GeSi9C2 (Pm)

The starting structure is that of Si (Fd-3m), with 1/6 of the Si replaced by C and 1/12 of the Si replaced by Ge in one ordered arrangement.

Method
PBEsol: plane-wave DFT (VASP), gave the structure
PET-OMAD-S: machine-learned potential, relaxed for itself

Computing times, on virtual CPUs of a shared server
Method | k-points | One run
PBEsol (VASP) | 5×9×4 | 5.5 min on 1 CPU
PET-OMAD-S | n/a | under 1 s on 1 CPU
One run is the wall time to compute the 12-atom cell from scratch, at fixed geometry with those k-points, plus any analysis of its bands, orbitals and charges, which differs between methods.

The density of states is a broadened average over interpolated bands, and can be 20% or more from the value at the Fermi level itself. The formation energy's elemental references include diamond-cubic C.

Properties
Method | Formation energy (eV/atom) | Volume per atom (Å³) | Bulk modulus (GPa) | Density of states within 0.4 eV of E_F (states/eV per atom)
PBEsol | 0.160 | 16.28 | n/a | 0.10
PET-OMAD-S | 0.139 | 16.24 | 108 | n/a

It has no band gap in PBEsol, and the states at the Fermi level are mainly Si p. The tight-binding model GFN1-xTB has no result, as it failed a test of convergence.

Stability
At 0 K, PET-OMAD-S finds no imaginary vibration in a supercell of 48 atoms. In PBEsol it is unstable against its elements.

Structure
The crystal is monoclinic (Pm). Its primitive cell in POSCAR format:
GeSi9C2
1.0
6.2695 0 -0.0001
0 3.5528 0
-0.0224 0 8.7712
C Si Ge
2 9 1
Direct
0.6778 0 0.1074
0.8186 0.5 0.3967
0.9696 0 0.7337
0.6743 0 0.8892
0.9447 0 0.4673
0.3764 0 0.1562
0.5241 0.5 0.7647
0.1673 0.5 0.8102
0.5471 0.5 0.4994
0.1659 0.5 0.0753
0.8079 0.5 0.1785
0.3262 0 0.4214